Relaxed structures: GeSiO4

In GeSiO4, every Ge atom was replaced by Ti or Sn. Each began in the structure of GeSiO4, and the atoms and the lattice relaxed within its symmetry.

GeSiO4 (I-4), relaxed in PBEsol (VASP):
{"group": "I-4", "cell": {"a": 4.992, "c": 7.449}, "sites": [["Ge", "2a", 0, 0, 0], ["O", "8g", 0.1298, 0.2602, 0.1294], ["Si", "2c", 0, 0.5, 0.25]]}

TiSiO4 (F-43m), relaxed in PBEsol (VASP):
{"group": "F-43m", "cell": {"a": 7.908}, "sites": [["O", "16e", 0.1312, 0.1312, 0.1312], ["Si", "4c", 0.25, 0.25, 0.25], ["Ti", "4a", 0, 0, 0]]}

SnSiO4 (I-4), relaxed in PBEsol (VASP):
{"group": "I-4", "cell": {"a": 5.26, "c": 7.75}, "sites": [["O", "8g", 0.1377, 0.2791, 0.1348], ["Si", "2c", 0, 0.5, 0.25], ["Sn", "2a", 0, 0, 0]]}

SnSiO4 (I-4), held on the lattice of GeSiO4, relaxed in PBEsol (VASP):
{"group": "I-4", "cell": {"a": 4.992, "c": 7.449}, "sites": [["O", "8g", 0.1746, 0.2852, 0.1333], ["Si", "2c", 0, 0.5, 0.25], ["Sn", "2a", 0, 0, 0]]}

SnSiO4 (I-4), held on the lattice of GeSiO4, relaxed in LDA (GPAW):
{"group": "I-4", "cell": {"a": 4.899, "c": 7.396}, "sites": [["O", "8g", 0.1802, 0.284, 0.1326], ["Si", "2c", 0, 0.5, 0.25], ["Sn", "2a", 0, 0, 0]]}
